Relaxed structures: AuO

In AuO, one O atom in 16 was replaced by N or S. All runs used one cell of 32 atoms, in which the atoms and the lattice relaxed.

AuO (P21/c), relaxed in HSE06:
{"group": "P2_1/c", "cell": {"a": 5.894, "b": 3.867, "c": 5.582, "beta": 109.41}, "sites": [["Au", "2a", 0, 0, 0], ["Au", "2d", 0.5, 0, 0.5], ["O", "4e", 0.1862, 0.2478, 0.3153]]}

AuO (P21/c), relaxed in r2SCAN+D4:
{"group": "P2_1/c", "cell": {"a": 5.923, "b": 3.719, "c": 5.637, "beta": 110.58}, "sites": [["Au", "2a", 0, 0, 0], ["Au", "2d", 0.5, 0, 0.5], ["O", "4e", 0.1948, 0.2227, 0.8088]]}

N substituting for O in AuO (P21/c), 1 in 16, spin-polarized, relaxed in HSE06:
32
Lattice="-3.9988 3.9012 -5.3509 3.9822 3.8667 5.3367 7.7895 -0.0065 -5.1576" pbc="T T T"
O 4.277 4.818 -8.817
O 1.423 2.965 -6.947
N 3.281 5.031 -6.138
Au 1.917 3.906 -5.265
Au 4.837 1.945 -5.227
Au 4.824 5.808 -5.236
O 0.477 2.854 -4.319
O 6.345 2.86 -4.239
O 6.35 6.719 -4.243
O 2.379 4.829 -3.564
O 8.266 4.796 -3.492
Au -1.998 3.878 -2.689
Au 3.907 0.002 -2.582
Au 0.95 1.937 -2.63
Au 3.879 3.885 -2.575
Au 0.935 5.831 -2.63
Au 6.83 5.804 -2.551
Au 6.829 1.932 -2.522
O -0.499 2.935 -1.697
O 5.379 2.945 -1.586
O 1.427 4.884 -0.958
O 1.436 1.004 -0.942
O 7.313 4.87 -0.869
Au -0.013 3.873 -0.019
Au 2.939 5.807 0.038
Au -0.016 7.765 -0.012
Au 2.938 1.938 0.054
Au 5.874 3.88 0.092
O 4.441 2.877 1.046
O 6.382 4.81 1.768
Au 1.99 3.874 2.657
O 3.49 2.933 3.66

N substituting for O in AuO (P21/c), 1 in 16, spin-polarized, relaxed in PBEsol:
32
Lattice="-3.8879 3.7979 -5.2689 3.8719 3.76 5.2516 7.8285 -0.004 -5.2679" pbc="T T T"
N 3.43 4.79 -6.213
Au 4.892 1.885 -5.298
Au -3.88 3.798 -5.267
Au 1.997 3.81 -5.283
Au 4.877 5.669 -5.29
O 0.472 2.913 -4.271
O 6.302 2.902 -4.291
O 6.313 6.68 -4.287
O 8.357 4.798 -3.66
O 2.524 1.05 -3.642
O 8.367 1.027 -3.632
O 2.503 4.843 -3.632
Au 6.833 5.65 -2.655
Au 3.929 0.004 -2.641
Au 0.993 1.887 -2.638
Au 6.822 1.868 -2.626
Au -1.945 3.768 -2.644
Au 3.9 3.789 -2.637
Au 0.969 5.672 -2.637
O 5.318 6.518 -1.652
O -0.542 2.719 -1.642
O 5.283 2.731 -1.634
O -0.559 6.518 -1.637
O 1.528 0.842 -1.011
O 1.513 4.618 -1.022
O 7.357 4.596 -1.036
Au 2.92 1.883 0.007
Au -0.01 3.764 -0.018
Au 5.835 3.77 -0.01
Au 2.922 5.652 -0.013
O 4.317 2.93 1.015
Au 1.934 3.767 2.616

N substituting for O in AuO (P21/c), 1 in 16, spin-polarized, relaxed in r2SCAN:
32
Lattice="-3.9539 3.7967 -5.327 3.9393 3.7563 5.3066 7.8928 -0.0003 -5.2727" pbc="T T T"
N 3.417 4.834 -6.229
Au 4.924 1.888 -5.313
Au -3.946 3.796 -5.324
Au 1.992 3.803 -5.313
Au 4.921 5.657 -5.313
O 0.473 2.883 -4.31
O 6.37 2.883 -4.304
O 6.385 6.651 -4.3
O 2.518 1.023 -3.648
O 8.428 1.007 -3.614
O 2.496 4.809 -3.644
O 8.418 4.772 -3.643
Au 0.99 1.885 -2.654
Au -1.975 3.772 -2.677
Au 0.97 5.669 -2.656
Au 3.96 0.003 -2.641
Au 6.891 1.876 -2.62
Au 3.931 3.786 -2.641
Au 6.9 5.646 -2.646
O -0.54 2.746 -1.667
O -0.551 6.541 -1.662
O 5.39 6.537 -1.652
O 5.356 2.76 -1.634
O 1.521 0.87 -1.002
O 1.507 4.641 -1.019
O 7.419 4.622 -1.003
Au 2.955 1.883 0.016
Au -0.01 3.763 -0.021
Au 5.901 3.771 0.015
Au 2.955 5.646 -0.004
O 4.391 2.902 1.03
Au 1.969 3.763 2.643

N substituting for O in AuO (P21/c), 1 in 16, spin-polarized, relaxed in r2SCAN+D4:
32
Lattice="-3.9667 3.7305 -5.3177 3.9531 3.6941 5.2989 7.9189 -0.0001 -5.2645" pbc="T T T"
N 3.439 4.738 -6.221
Au 4.939 1.857 -5.305
Au -3.958 3.73 -5.315
Au 1.999 3.737 -5.303
Au 4.939 5.563 -5.302
O 0.466 2.848 -4.3
O 6.384 2.849 -4.295
O 6.4 6.556 -4.288
O 2.531 1.02 -3.646
O 8.463 1.005 -3.613
O 2.511 4.741 -3.639
O 8.452 4.706 -3.64
Au 0.993 1.852 -2.65
Au -1.981 3.706 -2.672
Au 0.974 5.572 -2.651
Au 3.972 0.004 -2.637
Au 6.915 1.844 -2.616
Au 3.945 3.721 -2.635
Au 6.923 5.551 -2.641
O -0.548 2.683 -1.66
O -0.558 6.415 -1.655
O 5.369 2.698 -1.628
O 5.402 6.412 -1.645
O 1.533 0.839 -1.004
O 1.519 4.547 -1.018
O 7.45 4.53 -1.003
Au 2.966 1.85 0.016
Au -0.01 3.698 -0.02
Au 5.921 3.707 0.015
Au 2.964 5.551 -0.003
O 4.4 2.867 1.031
Au 1.976 3.7 2.639

S substituting for O in AuO (P21/c), 1 in 16, relaxed in HSE06:
32
Lattice="-3.9386 3.8841 -5.3583 4.0155 3.9134 5.326 7.8812 0.0983 -5.2441" pbc="T T T"
S 3.735 4.734 -6.288
Au 4.914 1.985 -5.312
Au 7.865 4.012 -5.293
Au 1.918 3.865 -5.247
Au 5.064 6.088 -5.133
O 6.373 3.064 -4.368
O 0.407 2.864 -4.313
O 6.586 7.081 -4.191
O 8.472 1.236 -3.678
O 2.412 4.808 -3.567
O 8.386 4.948 -3.602
Au -1.856 3.999 -2.815
Au 0.965 1.941 -2.662
Au 6.952 2.089 -2.684
Au 0.999 5.859 -2.653
Au 3.93 3.882 -2.585
Au 6.972 5.934 -2.6
Au 3.988 7.8 -2.637
O -0.477 2.957 -1.726
O 5.474 2.962 -1.647
O 5.477 6.845 -1.625
O 1.51 1.006 -1.001
O 1.453 4.885 -0.985
O 7.411 4.897 -0.949
Au 0.059 0.074 -0.006
Au 3.017 1.971 -0.01
Au 5.958 3.918 0.03
Au 2.945 5.82 0.024
O 4.507 2.93 1.002
O 6.436 4.87 1.706
Au 2.028 3.939 2.649
O 3.522 3 3.674

S substituting for O in AuO (P21/c), 1 in 16, relaxed in PBEsol:
32
Lattice="-3.8231 3.8053 -5.2932 3.9005 3.8404 5.2638 7.8493 0.0948 -5.3281" pbc="T T T"
S 3.844 4.55 -6.343
Au 4.913 1.941 -5.358
Au 7.832 3.932 -5.373
Au 1.973 3.798 -5.265
Au 5.053 5.974 -5.156
O 6.271 3.105 -4.401
O 0.385 2.924 -4.268
O 6.501 7.065 -4.206
O 8.472 1.327 -3.813
O 2.508 1.041 -3.681
O 8.408 4.967 -3.737
O 2.52 4.849 -3.637
Au 6.897 2.047 -2.754
Au -1.788 3.952 -2.791
Au 0.987 1.903 -2.668
Au 1.018 5.738 -2.654
Au 6.916 5.808 -2.681
Au 3.971 7.632 -2.682
Au 3.91 3.8 -2.625
O -0.528 2.806 -1.687
O 5.352 2.778 -1.667
O 5.362 6.597 -1.652
O -0.47 6.633 -1.62
O 1.575 0.865 -1.061
O 7.4 4.681 -1.077
O 1.528 4.667 -1.036
Au 2.987 1.913 -0.054
Au 0.058 0.07 -0.003
Au 5.88 3.832 -0.041
Au 2.914 5.707 -0.013
O 4.356 2.979 0.984
Au 1.973 3.87 2.628

S substituting for O in AuO (P21/c), 1 in 16, relaxed in r2SCAN:
32
Lattice="-3.8964 3.8024 -5.3473 3.9701 3.8314 5.3171 7.9329 0.0907 -5.3373" pbc="T T T"
S 3.837 4.58 -6.36
Au 4.969 1.915 -5.382
Au 7.914 3.919 -5.387
Au 1.975 3.791 -5.293
Au 5.104 5.969 -5.182
O 6.359 3.065 -4.424
O 0.396 2.89 -4.31
O 6.584 7.02 -4.224
O 8.553 1.292 -3.794
O 2.511 1.014 -3.687
O 8.48 4.923 -3.724
O 2.51 4.814 -3.642
Au 6.976 2.045 -2.75
Au -1.83 3.931 -2.818
Au 0.99 1.899 -2.685
Au 1.017 5.734 -2.67
Au 6.996 5.792 -2.674
Au 4.013 7.625 -2.683
Au 3.951 3.802 -2.632
O -0.521 2.818 -1.711
O 5.431 2.806 -1.673
O 5.445 6.609 -1.652
O -0.466 6.65 -1.646
O 1.57 0.894 -1.05
O 1.52 4.688 -1.031
O 7.473 4.688 -1.049
Au 0.058 0.072 -0.002
Au 3.017 1.922 -0.038
Au 5.954 3.827 -0.019
Au 2.951 5.695 -0.005
O 4.434 2.954 1.001
Au 2.005 3.857 2.651

S substituting for O in AuO (P21/c), 1 in 16, relaxed in r2SCAN+D4:
32
Lattice="-3.9055 3.7422 -5.3374 3.9792 3.7734 5.3093 7.9484 0.0877 -5.3268" pbc="T T T"
S 3.852 4.494 -6.347
Au 4.979 1.876 -5.371
Au 7.929 3.856 -5.376
Au 1.982 3.732 -5.284
Au 5.108 5.884 -5.166
O 6.363 3.03 -4.413
O 0.391 2.861 -4.301
O 6.591 6.929 -4.208
O 8.574 1.289 -3.788
O 2.522 1.011 -3.684
O 8.504 4.859 -3.719
O 2.524 4.755 -3.638
Au -1.837 3.871 -2.813
Au 0.992 1.869 -2.681
Au 6.989 2.014 -2.742
Au 1.019 5.644 -2.663
Au 7.009 5.698 -2.668
Au 4.021 7.506 -2.675
Au 3.96 3.742 -2.625
O 5.435 2.744 -1.664
O -0.531 2.759 -1.705
O -0.475 6.532 -1.637
O 5.452 6.492 -1.644
O 1.579 0.865 -1.052
O 1.531 4.599 -1.031
O 7.494 4.594 -1.049
Au 0.058 0.072 -0.001
Au 3.022 1.892 -0.038
Au 5.965 3.765 -0.017
Au 2.96 5.607 -0.005
O 4.434 2.923 1.005
Au 2.01 3.8 2.647
